Computed properties of TiAgMoAl5 (P4/mmm)

TiAgMoAl5 was modelled from TiNbMoAl5 (P4/mmm; itself made from Ti3Al5 by substitution) by replacing Nb by Ag.

Method
The geometry is from PBEsol (420 eV cutoff) under symmetry constraints. Values from the machine-learned potential PET-OMat-S follow a separate relaxation.

Computing times, on virtual CPUs of a shared Intel Xeon (Granite Rapids) server
Method | k-points | One run
PBEsol | 9×9×4 | 86 s on 1 CPU
PET-OMat-S | n/a | under 1 s on 1 CPU
One run is the wall time to compute the 8-atom cell from scratch, at fixed geometry with those k-points, plus any analysis of its bands, orbitals and charges, which differs between methods.

The density of states is a broadened average over interpolated bands, and can be 20% or more from the value at the Fermi level itself. Bulk TiAgMoAl5 was computed with parallel spins. At its relaxed geometry under PBEsol, the lower of two antiparallel starts ends within 15 meV per magnetic atom, so the true order is left open.

Structure
The crystal is tetragonal (P4/mmm). Its primitive cell in fractional coordinates:
a, b, c = 4.045, 4.045, 7.51 Å; α, β, γ = 90°, 90°, 90°
Al 0 0.5 0.2603
Al 0 0.5 0.7397
Al 0.5 0 0.2603
Al 0.5 0 0.7397
Al 0 0 0
Ti 0.5 0.5 0
Ag 0 0 0.5
Mo 0.5 0.5 0.5

Properties
Property | PBEsol | PET-OMat-S
Formation energy (eV/atom) | −0.241 | −0.236
Spin moment per atom (μB) | 0.08 | n/a
Volume per atom (Å³) | 15.36 | 15.77
Bulk modulus (GPa) | 128 | 119
Density of states at E_F (states/eV per atom) | 0.53 | n/a
Shear modulus (GPa) | 77 | 65
Debye temperature from elasticity (K) | 511 | 472
Highest phonon at Γ (cm⁻¹) | 330 | 315

It has no band gap in PBEsol, and the states at the Fermi level are mainly Mo d and Ti d.

Stability
At 0 K, PBEsol finds no imaginary vibration at the zone centre.